Relaxed structures: Pt2CuAl

A uniaxial stress strained Pt2CuAl along [001]. Positive strain is tensile. Indices refer to the conventional cell of the ordered crystal (P2/m). On the hexagonal axes of the simpler crystal in which Al and Cu aren't told apart, [001] is of the type <10-10>. The atoms and the rest of the lattice relaxed, so that the only stress is the imposed one.

Pt2CuAl (P2/m), -2% uniaxial strain along [001], relaxed in r2SCAN (VASP):
{"group": "P2/m", "cell": {"a": 4.342, "b": 2.937, "c": 4.73, "beta": 109.88}, "sites": [["Al", "1e", 0.5, 0.5, 0], ["Cu", "1g", 0.5, 0, 0.5], ["Pt", "1a", 0, 0, 0], ["Pt", "1f", 0, 0.5, 0.5]]}

Pt2CuAl (P2/m), -2% uniaxial strain along [001], relaxed in PBEsol (VASP):
{"group": "P2/m", "cell": {"a": 4.357, "b": 2.908, "c": 4.682, "beta": 109.66}, "sites": [["Al", "1e", 0.5, 0.5, 0], ["Cu", "1g", 0.5, 0, 0.5], ["Pt", "1a", 0, 0, 0], ["Pt", "1f", 0, 0.5, 0.5]]}

Pt2CuAl (P2/m), -1% uniaxial strain along [001], relaxed in r2SCAN (VASP):
{"group": "P2/m", "cell": {"a": 4.388, "b": 2.886, "c": 4.779, "beta": 110.67}, "sites": [["Al", "1e", 0.5, 0.5, 0], ["Cu", "1g", 0.5, 0, 0.5], ["Pt", "1a", 0, 0, 0], ["Pt", "1f", 0, 0.5, 0.5]]}

Pt2CuAl (P2/m), -1% uniaxial strain along [001], relaxed in PBEsol (VASP):
{"group": "P2/m", "cell": {"a": 4.393, "b": 2.867, "c": 4.73, "beta": 110.37}, "sites": [["Al", "1e", 0.5, 0.5, 0], ["Cu", "1g", 0.5, 0, 0.5], ["Pt", "1a", 0, 0, 0], ["Pt", "1f", 0, 0.5, 0.5]]}

Pt2CuAl (P2/m), +1% uniaxial strain along [001], relaxed in r2SCAN (VASP):
{"group": "P2/m", "cell": {"a": 4.406, "b": 2.847, "c": 4.876, "beta": 111.69}, "sites": [["Al", "1e", 0.5, 0.5, 0], ["Cu", "1g", 0.5, 0, 0.5], ["Pt", "1a", 0, 0, 0], ["Pt", "1f", 0, 0.5, 0.5]]}

Pt2CuAl (P2/m), +1% uniaxial strain along [001], relaxed in PBEsol (VASP):
{"group": "P2/m", "cell": {"a": 4.41, "b": 2.83, "c": 4.826, "beta": 111.38}, "sites": [["Al", "1e", 0.5, 0.5, 0], ["Cu", "1g", 0.5, 0, 0.5], ["Pt", "1a", 0, 0, 0], ["Pt", "1f", 0, 0.5, 0.5]]}

Pt2CuAl (P2/m), +2% uniaxial strain along [001], relaxed in r2SCAN (VASP):
{"group": "P2/m", "cell": {"a": 4.408, "b": 2.836, "c": 4.924, "beta": 112.15}, "sites": [["Al", "1e", 0.5, 0.5, 0], ["Cu", "1g", 0.5, 0, 0.5], ["Pt", "1a", 0, 0, 0], ["Pt", "1f", 0, 0.5, 0.5]]}

Pt2CuAl (P2/m), +2% uniaxial strain along [001], relaxed in PBEsol (VASP):
{"group": "P2/m", "cell": {"a": 4.412, "b": 2.818, "c": 4.874, "beta": 111.84}, "sites": [["Al", "1e", 0.5, 0.5, 0], ["Cu", "1g", 0.5, 0, 0.5], ["Pt", "1a", 0, 0, 0], ["Pt", "1f", 0, 0.5, 0.5]]}

Pt2CuAl (P2/m), +2% uniaxial strain along [001], other dimensions held, relaxed in r2SCAN (VASP):
{"group": "P2/m", "cell": {"a": 4.413, "b": 2.863, "c": 4.924, "beta": 111.59}, "sites": [["Al", "1e", 0.5, 0.5, 0], ["Cu", "1g", 0.5, 0, 0.5], ["Pt", "1a", 0, 0, 0], ["Pt", "1f", 0, 0.5, 0.5]]}

Pt2CuAl (P2/m), +2% uniaxial strain along [001], other dimensions held, relaxed in PBEsol (VASP):
{"group": "P2/m", "cell": {"a": 4.416, "b": 2.845, "c": 4.874, "beta": 111.28}, "sites": [["Al", "1e", 0.5, 0.5, 0], ["Cu", "1g", 0.5, 0, 0.5], ["Pt", "1a", 0, 0, 0], ["Pt", "1f", 0, 0.5, 0.5]]}
